Trigonal HfZrVN3 from first principles

This crystal was built from HfZrVN3 (P3m1; itself made from HfN by substitution) by rearranging the Zr and Hf atoms into a pattern of space group P-3m1.

How was it computed?
PBE: plane-wave DFT (Quantum ESPRESSO), gave the structure
PET-MAD-S 1.6: machine-learned potential, relaxed for itself
LDA: plane-wave DFT (VASP), relaxed for itself

Computing times, on virtual CPUs of a shared server
Method | k-points | One run
PBE (Quantum ESPRESSO) | 11×11×2 | 3.1 min on 8 CPUs
LDA (VASP) | 11×11×2 | not given
MS2 (VASP) | 11×11×2 | not given
PET-MAD-S 1.6 | n/a | under 1 s on 1 CPU
One run is the wall time to compute the 12-atom cell from scratch, at fixed geometry with those k-points, plus any analysis of its bands, orbitals and charges, which differs between methods.

The density of states is a broadened average over interpolated bands, and can be 20% or more from the value at the Fermi level itself. The k-mesh alone can make changes of about 3% in the density of states, so its trend here is hardly resolved.

What does the calculation predict?
Method | Formation energy (eV/atom) | Volume per atom (Å³) | Bulk modulus (GPa) | Density of states within 0.4 eV of E_F (states/eV per atom)
PBE | −1.449 | 10.89 | n/a | 0.54
PET-MAD-S 1.6 | −1.679 | 10.84 | 235 | n/a
LDA | −1.884 | 10.37 | n/a | 0.51

It has no band gap in PBE.

What is known of its stability?
At 0 K, PET-MAD-S 1.6 finds it unstable, with imaginary vibration in a supercell of 48 atoms (down to 184i cm⁻¹).

Where are the atoms?
The crystal is trigonal (P-3m1). Its primitive cell in extended XYZ format, in Å:
12
Lattice="3.1601 0 0 -1.5801 2.7367 0 0 0 15.11" pbc="T T T"
N 0 1.824 1.357
N 0 1.824 8.801
N 0 0 3.921
N 0 0 11.509
N 1.58 0.912 6.236
N 1.58 0.912 13.759
V 0 1.824 5.079
V 0 1.824 12.634
Zr 0 0 15.054
Zr 1.58 0.912 10.214
Hf 0 0 7.478
Hf 1.58 0.912 2.679